Relaxed structures: As4S3Se3

Sheets with different numbers of (100) layers were taken from layered As4S3Se3, stacked as in the bulk. Indices refer to the conventional cell of the ordered crystal (Cm). Each sheet stands free in vacuum, and its atoms and in-plane lattice relaxed.

A sheet of As4S3Se3 (Cm), 1 layer, relaxed in PBE+D3(BJ) (GPAW):
10
Lattice="9.1678 0 0 0 3.6565 0 0 0 18.6334" pbc="T T F"
S 6.597 0 6.465
As 5.362 1.828 7.467
Se 0.505 1.828 7.6
As 8.147 0 8.634
Se 3.328 0 8.863
S 6.399 1.828 9.494
As 1.605 1.828 9.93
S 0.118 0 10.78
As 4.603 0 10.967
Se 3.338 1.828 12.158

A sheet of As4S3Se3 (Cm), 2 layers, relaxed in PBE+D3(BJ) (GPAW):
20
Lattice="9.1289 0 0 0 3.6584 0 0 0 25.1466" pbc="T T F"
S 6.586 0 6.47
As 5.337 1.829 7.465
Se 0.498 1.829 7.571
As 8.122 0 8.617
Se 3.345 0 8.836
S 6.374 1.829 9.499
As 1.618 1.829 9.911
S 0.154 0 10.77
As 4.629 0 10.939
Se 3.317 1.829 12.109
S 7.198 1.829 12.994
As 5.947 0 14.004
Se 1.149 0 14.115
As 8.739 1.829 15.137
Se 4.022 1.829 15.409
S 7.03 0 16.022
As 2.246 0 16.443
S 0.777 1.829 17.293
As 5.249 1.829 17.541
Se 3.964 0 18.703
